Relaxed structures: Cd2SSe

Biaxial strain was applied to Cd2SSe in the (001) plane. Positive strain is tensile. The atoms and the rest of the lattice relaxed, so that the only stress is the imposed one.

Cd2SSe (P-4m2), -1.2% biaxial strain in the (001) plane, relaxed in PBE (GPAW):
{"group": "P-4m2", "cell": {"a": 4.226, "c": 6.15}, "sites": [["Cd", "2g", 0, 0.5, 0.2617], ["S", "1d", 0, 0, 0.5], ["Se", "1b", 0.5, 0.5, 0]]}

Cd2SSe (P-4m2), -2.4% biaxial strain in the (001) plane, relaxed in PBE (GPAW):
{"group": "P-4m2", "cell": {"a": 4.175, "c": 6.248}, "sites": [["Cd", "2g", 0, 0.5, 0.2615], ["S", "1d", 0, 0, 0.5], ["Se", "1b", 0.5, 0.5, 0]]}

Cd2SSe (P-4m2), -3.6% biaxial strain in the (001) plane, relaxed in PBE (GPAW):
{"group": "P-4m2", "cell": {"a": 4.123, "c": 6.344}, "sites": [["Cd", "2g", 0, 0.5, 0.2613], ["S", "1d", 0, 0, 0.5], ["Se", "1b", 0.5, 0.5, 0]]}

Cd2SSe (P-4m2), -3.6% biaxial strain in the (001) plane, other dimensions held, relaxed in PBE (GPAW):
{"group": "P-4m2", "cell": {"a": 4.123, "c": 6.049}, "sites": [["Cd", "2g", 0, 0.5, 0.2621], ["S", "1d", 0, 0, 0.5], ["Se", "1b", 0.5, 0.5, 0]]}
